Relaxed structures: V3Al

The amount of Mo in V3Al was varied, by putting it in place of one Al atom in cells of 32 and 16 atoms. In each cell the atoms and the lattice relaxed.

Mo substituting for Al in V3Al (Pm-3n), 12.5% Mo, spin-polarized, relaxed in PBEsol (our DFT code):
{"group": "Im-3", "cell": {"a": 9.506}, "sites": [["Al", "6b", 0, 0, 0.5], ["Al", "8c", 0.25, 0.25, 0.25], ["Mo", "2a", 0, 0, 0], ["V", "24g", 0, 0.2489, 0.3767], ["V", "24g", 0, 0.2504, 0.1251]]}

Mo substituting for Al in V3Al (Pm-3n), 12.5% Mo, spin-polarized, relaxed in r2SCAN (VASP) (doubtful):
{"group": "Im-3", "cell": {"a": 9.58}, "sites": [["Al", "6b", 0, 0, 0.5], ["Al", "8c", 0.25, 0.25, 0.25], ["Mo", "2a", 0, 0, 0], ["V", "24g", 0, 0.2489, 0.3769], ["V", "24g", 0, 0.2507, 0.125]]}

Mo substituting for Al in V3Al (Pm-3n), 25% Mo, spin-polarized, relaxed in PBEsol (our DFT code):
{"group": "Fm-3", "cell": {"a": 9.508}, "sites": [["Al", "4b", 0, 0, 0.5], ["Al", "8c", 0.25, 0.25, 0.25], ["Mo", "4a", 0, 0, 0], ["V", "48h", 0, 0.1246, 0.2513]]}

Mo substituting for Al in V3Al (Pm-3n), 25% Mo, spin-polarized, relaxed in r2SCAN (VASP):
{"group": "Fm-3", "cell": {"a": 9.577}, "sites": [["Al", "4b", 0, 0, 0.5], ["Al", "8c", 0.25, 0.25, 0.25], ["Mo", "4a", 0, 0, 0], ["V", "48h", 0, 0.1246, 0.2519]]}
